Relaxed structures: Mg6CuGaO8

One point defect at a time was put into Mg6CuGaO8: O vacancy (next to 2 Cu and 4 Mg); O vacancy (next to 2 Ga and 4 Mg); Ga-on-Mg antisite (site 2 of 3). The perfect cell has 32 atoms. Its lattice was held, and the atoms relaxed.

Mg6CuGaO8 (P4/mmm), relaxed in r2SCAN (VASP):
{"group": "P4/mmm", "cell": {"a": 4.205, "c": 8.561}, "sites": [["Cu", "1a", 0, 0, 0], ["Ga", "1b", 0, 0, 0.5], ["Mg", "1c", 0.5, 0.5, 0], ["Mg", "1d", 0.5, 0.5, 0.5], ["Mg", "4i", 0, 0.5, 0.2409], ["O", "2e", 0, 0.5, 0.5], ["O", "2f", 0, 0.5, 0], ["O", "2g", 0, 0, 0.2783], ["O", "2h", 0.5, 0.5, 0.2512]]}

Mg6CuGaO8 (P4/mmm), relaxed in PBEsol (VASP):
{"group": "P4/mmm", "cell": {"a": 4.213, "c": 8.587}, "sites": [["Cu", "1a", 0, 0, 0], ["Ga", "1b", 0, 0, 0.5], ["Mg", "1c", 0.5, 0.5, 0], ["Mg", "1d", 0.5, 0.5, 0.5], ["Mg", "4i", 0, 0.5, 0.2414], ["O", "2e", 0, 0.5, 0.5], ["O", "2f", 0, 0.5, 0], ["O", "2g", 0, 0, 0.2778], ["O", "2h", 0.5, 0.5, 0.251]]}

A neutral O vacancy (next to 2 Cu and 4 Mg) in Mg6CuGaO8 (P4/mmm), 32-atom cell, relaxed in r2SCAN (VASP):
{"group": "Fmmm", "cell": {"a": 8.41, "b": 8.41, "c": 17.122}, "sites": [["Cu", "8g", 0.1527, 0, 0], ["Ga", "8d", 0.25, 0, 0.25], ["Mg", "8c", 0, 0.25, 0.25], ["Mg", "8h", 0, 0.2308, 0.5], ["Mg", "8i", 0, 0, 0.1283], ["Mg", "8i", 0, 0, 0.3816], ["Mg", "16j", 0.25, 0.25, 0.119], ["O", "4b", 0, 0, 0.5], ["O", "8e", 0.25, 0.25, 0], ["O", "8f", 0.25, 0.25, 0.25], ["O", "8i", 0, 0, 0.2499], ["O", "16m", 0, 0.247, 0.3721], ["O", "16n", 0.2497, 0, 0.1393]]}

A neutral O vacancy (next to 2 Cu and 4 Mg) in Mg6CuGaO8 (P4/mmm), 32-atom cell, relaxed in PBEsol (VASP):
{"group": "Fmmm", "cell": {"a": 8.426, "b": 8.426, "c": 17.174}, "sites": [["Cu", "8g", 0.1555, 0, 0], ["Ga", "8d", 0.25, 0, 0.25], ["Mg", "8c", 0, 0.25, 0.25], ["Mg", "8h", 0, 0.2314, 0.5], ["Mg", "8i", 0, 0, 0.1282], ["Mg", "8i", 0, 0, 0.3814], ["Mg", "16j", 0.25, 0.25, 0.1192], ["O", "4b", 0, 0, 0.5], ["O", "8e", 0.25, 0.25, 0], ["O", "8f", 0.25, 0.25, 0.25], ["O", "8i", 0, 0, 0.25], ["O", "16m", 0, 0.2473, 0.3723], ["O", "16n", 0.2499, 0, 0.1395]]}

A neutral O vacancy (next to 2 Ga and 4 Mg) in Mg6CuGaO8 (P4/mmm), 32-atom cell, relaxed in r2SCAN (VASP):
{"group": "Fmm2", "cell": {"a": 8.41, "b": 17.122, "c": 8.41}, "sites": [["Cu", "8c", 0, 0.2498, 0.2492], ["Ga", "4a", 0, 0, 0.1923], ["Ga", "4a", 0, 0, 0.7542], ["Mg", "8b", 0.25, 0.25, 0.4999], ["Mg", "8c", 0, 0.1269, 0.4992], ["Mg", "8c", 0, 0.1341, 0.9984], ["Mg", "8d", 0.2361, 0, 0.4942], ["Mg", "16e", 0.2491, 0.1282, 0.25], ["O", "4a", 0, 0, 0.5178], ["O", "8b", 0.25, 0.25, 0.2498], ["O", "8c", 0, 0.1121, 0.2504], ["O", "8c", 0, 0.1144, 0.7541], ["O", "8c", 0, 0.2479, 0.4997], ["O", "8d", 0.2493, 0, 0.7492], ["O", "16e", 0.2489, 0.1243, 0.9999]]}

A neutral O vacancy (next to 2 Ga and 4 Mg) in Mg6CuGaO8 (P4/mmm), 32-atom cell, relaxed in PBEsol (VASP):
{"group": "Fmm2", "cell": {"a": 8.426, "b": 17.174, "c": 8.426}, "sites": [["Cu", "8c", 0, 0.2498, 0.2492], ["Ga", "4a", 0, 0, 0.1938], ["Ga", "4a", 0, 0, 0.7546], ["Mg", "8b", 0.25, 0.25, 0.4997], ["Mg", "8c", 0, 0.1268, 0.4993], ["Mg", "8c", 0, 0.1338, 0.9983], ["Mg", "8d", 0.2368, 0, 0.4943], ["Mg", "16e", 0.2491, 0.1282, 0.2498], ["O", "4a", 0, 0, 0.5179], ["O", "8b", 0.25, 0.25, 0.2497], ["O", "8c", 0, 0.1127, 0.2505], ["O", "8c", 0, 0.1149, 0.7537], ["O", "8c", 0, 0.2479, 0.4996], ["O", "8d", 0.2496, 0, 0.7492], ["O", "16e", 0.2487, 0.1243, 0.9998]]}

A neutral Ga-on-Mg antisite (site 2 of 3) in Mg6CuGaO8 (P4/mmm), 32-atom cell, relaxed in r2SCAN (VASP):
32
Lattice="-4.205 4.205 0 -4.205 -4.205 0 4.205 0 8.561" pbc="T T T"
O -6.461 0.02 0.015
O -1.962 0.02 0.015
Cu -4.211 -4.126 0.105
Ga -4.211 -2.095 1.872
O -2.065 -2.118 2.144
Mg -6.354 -0.014 2.08
Mg -2.068 -0.014 2.08
Mg -4.211 2.04 2.061
O -2.152 2.087 2.144
O -4.211 -0.038 2.396
O -0.006 -0.173 2.462
Mg -2.111 -2.114 4.283
Ga -4.211 -0.023 4.304
O -2.118 -0.014 4.286
Ga -0.006 0.012 4.304
O -4.211 2.028 4.321
Mg -2.106 2.091 4.283
O -2.099 4.191 4.286
O -0.006 2.087 4.37
O -4.211 -0.014 6.205
O -0.006 -0.017 6.172
O -2.113 -2.108 6.415
Mg -0.006 -2.11 6.437
O -2.104 2.097 6.415
Mg -2.124 -0.003 6.503
Mg 2.112 -0.003 6.503
Mg -0.006 2.104 6.486
O -0.006 -1.827 8.433
Mg -2.133 -2.083 8.53
Cu -0.006 0.107 8.478
O -0.006 2.033 8.542
Mg -2.084 2.122 8.53

A neutral Ga-on-Mg antisite (site 2 of 3) in Mg6CuGaO8 (P4/mmm), 32-atom cell, relaxed in PBEsol (VASP):
32
Lattice="-4.2128 4.2128 0 -4.2128 -4.2128 0 4.2128 0 8.5871" pbc="T T T"
O -6.499 0.015 0.014
O -1.938 0.015 0.014
Cu -4.219 -4.151 0.068
Ga -4.219 -2.113 1.913
O -2.077 -2.12 2.149
Mg -6.352 -0.013 2.082
Mg -2.085 -0.013 2.082
Mg -4.219 2.057 2.067
O -2.148 2.092 2.149
O -4.219 -0.031 2.406
O -0.006 -0.129 2.455
Mg -2.117 -2.117 4.299
Ga -4.219 -0.019 4.313
O -2.12 -0.012 4.297
Ga -0.006 0.003 4.315
O -4.219 2.051 4.324
Mg -2.108 2.096 4.299
O -2.105 4.2 4.297
O -0.006 2.091 4.373
O -4.219 -0.011 6.214
O -0.006 -0.016 6.191
O -2.114 -2.111 6.438
O -2.11 2.101 6.438
Mg -0.006 -2.113 6.464
Mg -2.126 -0.004 6.521
Mg 2.114 -0.004 6.521
Mg -0.006 2.106 6.508
O -0.006 -1.822 8.491
Cu -0.006 0.093 8.503
O -0.006 1.999 8.574
Mg -2.091 2.12 8.56
Mg 2.079 2.12 8.56
